Relaxed structures: Mg2Ag2In

The outermost plane of Ag on both faces of a (100) film of Mg2Ag2In was replaced by Cu, Au or Hg. The film has 10 atoms in its cell. They relaxed, at the in-plane lattice that an earlier step gave it.

A (100) film of Mg2Ag2In, about 8 Å thick (on the ordered crystal's own axes), relaxed in PBEsol:
10
Lattice="7.5215 0 0 0 3.436 0 0 0 19.1789" pbc="T T F"
Mg 5.016 0 6.583
Ag 2.721 1.718 6.73
In 0.02 1.718 7.614
Ag 4.756 1.718 8.734
Mg 2.529 0 8.943
Mg 6.29 0 10.236
Ag 0.996 1.718 10.445
In 3.781 1.718 11.565
Ag 6.482 1.718 12.449
Mg 1.256 0 12.596

A (100) film of Mg2Ag2In, about 8 Å thick (on the ordered crystal's own axes), relaxed in r2SCAN:
10
Lattice="7.5215 0 0 0 3.436 0 0 0 19.1789" pbc="T T F"
Mg 5.057 0 6.579
Ag 2.737 1.718 6.679
In 0.012 1.718 7.596
Ag 4.735 1.718 8.739
Mg 2.502 0 8.919
Mg 6.263 0 10.26
Ag 0.975 1.718 10.44
In 3.773 1.718 11.583
Ag 6.498 1.718 12.5
Mg 1.296 0 12.6

A (100) film of Mg2Ag2In, about 8 Å thick (on the ordered crystal's own axes), with Cu for the outermost Ag, relaxed in PBEsol:
10
Lattice="7.5215 0 0 0 3.436 0 0 0 19.0126" pbc="T T F"
Mg 4.775 0 6.402
Cu 2.701 1.718 6.909
In 0.129 1.718 7.531
Ag 4.832 1.718 8.522
Mg 2.606 0 8.949
Mg 6.367 0 10.063
Ag 1.071 1.718 10.491
In 3.889 1.718 11.482
Cu 6.462 1.718 12.104
Mg 1.015 0 12.611

A (100) film of Mg2Ag2In, about 8 Å thick (on the ordered crystal's own axes), with Cu for the outermost Ag, relaxed in r2SCAN:
10
Lattice="7.5215 0 0 0 3.436 0 0 0 19.0126" pbc="T T F"
Mg 4.838 0 6.424
Cu 2.714 1.718 6.867
In 0.11 1.718 7.488
Ag 4.806 1.718 8.551
Mg 2.576 0 8.914
Mg 6.336 0 10.099
Ag 1.045 1.718 10.461
In 3.871 1.718 11.524
Cu 6.474 1.718 12.145
Mg 1.077 0 12.589

A (100) film of Mg2Ag2In, about 8 Å thick (on the ordered crystal's own axes), with Au for the outermost Ag, relaxed in PBEsol:
10
Lattice="7.5215 0 0 0 3.436 0 0 0 19.0126" pbc="T T F"
Mg 4.872 0 6.481
Au 2.717 1.718 6.716
In 0.024 1.718 7.481
Ag 4.842 1.718 8.684
Mg 2.588 0 8.831
Mg 6.348 0 10.182
Ag 1.081 1.718 10.329
In 3.785 1.718 11.532
Au 6.478 1.718 12.296
Mg 1.111 0 12.531

A (100) film of Mg2Ag2In, about 8 Å thick (on the ordered crystal's own axes), with Au for the outermost Ag, relaxed in r2SCAN:
10
Lattice="7.5215 0 0 0 3.436 0 0 0 19.0126" pbc="T T F"
Mg 4.914 0 6.501
Au 2.745 1.718 6.668
In 0.01 1.718 7.432
Ag 4.818 1.718 8.731
Mg 2.557 0 8.781
Mg 6.318 0 10.232
Ag 1.057 1.718 10.282
In 3.77 1.718 11.58
Au 6.505 1.718 12.344
Mg 1.154 0 12.512

A (100) film of Mg2Ag2In, about 8 Å thick (on the ordered crystal's own axes), with Hg for the outermost Ag, relaxed in PBEsol:
10
Lattice="7.5215 0 0 0 3.436 0 0 0 19.0126" pbc="T T F"
Hg 2.694 1.718 6.237
Mg 5.082 0 6.546
In 7.51 1.718 7.519
Mg 2.527 0 8.74
Ag 4.751 1.718 8.753
Mg 6.288 0 10.273
Ag 0.99 1.718 10.26
In 3.749 1.718 11.494
Mg 1.322 0 12.467
Hg 6.455 1.718 12.776

A (100) film of Mg2Ag2In, about 8 Å thick (on the ordered crystal's own axes), with Hg for the outermost Ag, relaxed in r2SCAN:
10
Lattice="7.5215 0 0 0 3.436 0 0 0 19.0126" pbc="T T F"
Hg 2.706 1.718 6.152
Mg 5.092 0 6.558
In 7.512 1.718 7.476
Mg 2.511 0 8.693
Ag 4.743 1.718 8.778
Ag 0.982 1.718 10.235
Mg 6.272 0 10.32
In 3.752 1.718 11.537
Mg 1.331 0 12.454
Hg 6.467 1.718 12.861
